Relaxed structures: Co2Ir2NiCu3

Biaxial strain was applied to Co2Ir2NiCu3 in the (001) plane. Positive strain is tensile. Indices refer to the conventional cell of the ordered crystal (P1). The atoms and the rest of the lattice relaxed, so that the only stress is the imposed one.

Co2Ir2NiCu3 (P1), spin-polarized, relaxed in PBE:
16
Lattice="-4.5045 0.0001 0.0002 -0.004 5.2085 -0.0001 -1.4955 -0.0061 -8.4585" pbc="T T T"
Ir -4.503 0.04 -6.258
Cu -2.26 1.32 -6.303
Ir -4.521 2.623 -6.3
Ni -2.262 3.93 -6.29
Cu -0.758 1.327 -4.158
Cu -2.985 2.566 -4.185
Co -0.761 3.957 -4.172
Co -2.97 5.095 -4.168
Cu -3.736 1.301 -2.158
Co -1.487 2.663 -2.164
Ni -3.734 3.908 -2.168
Co -1.494 5.2 -2.194
Cu -2.256 1.34 -0.065
Cu -0.021 2.514 -0.053
Ir -0.03 5.118 -0.068
Ir -2.259 3.937 -0.047

Co2Ir2NiCu3 (P1), -0.8% biaxial strain in the (001) plane, spin-polarized, relaxed in PBE:
16
Lattice="-4.4684 0.0001 -0.0002 -0.004 5.1668 -0.0006 -1.4843 -0.0052 -8.5055" pbc="T T T"
Ir -4.469 0.038 -6.293
Cu -2.243 1.311 -6.338
Ir -4.485 2.6 -6.334
Ni -2.245 3.9 -6.324
Cu -0.748 1.315 -4.18
Cu -2.96 2.545 -4.207
Co -0.751 3.924 -4.196
Co -2.946 5.059 -4.19
Cu -3.706 1.294 -2.171
Co -1.474 2.636 -2.176
Ni -3.705 3.879 -2.181
Co -1.482 5.159 -2.207
Cu -2.241 1.329 -0.068
Cu -0.022 2.496 -0.053
Ir -0.031 5.084 -0.072
Ir -2.243 3.902 -0.049

Co2Ir2NiCu3 (P1), +0.8% biaxial strain in the (001) plane, spin-polarized, relaxed in PBE:
16
Lattice="-4.5405 0.0001 0.0008 -0.004 5.2501 0.0005 -1.5063 -0.007 -8.4122" pbc="T T T"
Cu -2.277 1.329 -6.269
Ir -4.557 2.646 -6.266
Ni -2.278 3.96 -6.256
Ir -4.536 0.043 -6.222
Cu -3.01 2.587 -4.163
Cu -0.768 1.339 -4.136
Co -0.771 3.991 -4.149
Co -2.993 5.131 -4.145
Co -1.499 2.691 -2.152
Ni -3.762 3.937 -2.155
Co -1.506 5.241 -2.18
Cu -3.766 1.307 -2.146
Cu -2.271 1.352 -0.063
Cu -0.02 2.532 -0.052
Ir -0.029 5.152 -0.065
Ir -2.274 3.973 -0.045

Co2Ir2NiCu3 (P1), +1.6% biaxial strain in the (001) plane, spin-polarized, relaxed in PBE:
16
Lattice="-4.5765 0.0001 0.0015 -0.0041 5.2918 0.0012 -1.517 -0.0082 -8.3662" pbc="T T T"
Ir -4.57 0.046 -6.187
Cu -2.293 1.337 -6.235
Ir -4.594 2.669 -6.232
Ni -2.295 3.99 -6.222
Cu -0.777 1.352 -4.113
Cu -3.034 2.607 -4.141
Co -0.781 4.024 -4.125
Co -3.015 5.165 -4.123
Co -1.518 5.281 -2.167
Cu -3.797 1.313 -2.133
Co -1.511 2.72 -2.14
Ni -3.789 3.966 -2.142
Cu -2.286 1.364 -0.061
Cu -0.019 2.55 -0.052
Ir -0.028 5.186 -0.063
Ir -2.29 4.008 -0.042

Co2Ir2NiCu3 (P1), +1.6% biaxial strain in the (001) plane, other dimensions held, spin-polarized, relaxed in PBE:
16
Lattice="-4.5765 0.0001 0.0002 -0.0041 5.2918 -0.0001 -1.5194 -0.0062 -8.4585" pbc="T T T"
Ir -4.575 0.046 -6.259
Cu -2.296 1.34 -6.305
Ir -4.593 2.669 -6.302
Ni -2.298 3.996 -6.293
Cu -0.776 1.352 -4.16
Cu -3.037 2.609 -4.187
Co -0.778 4.026 -4.176
Co -3.018 5.165 -4.17
Cu -3.798 1.315 -2.157
Co -1.512 2.725 -2.165
Ni -3.787 3.971 -2.164
Co -1.515 5.272 -2.192
Cu -2.288 1.363 -0.062
Cu -0.019 2.548 -0.052
Ir -0.029 5.183 -0.067
Ir -2.293 4.009 -0.039
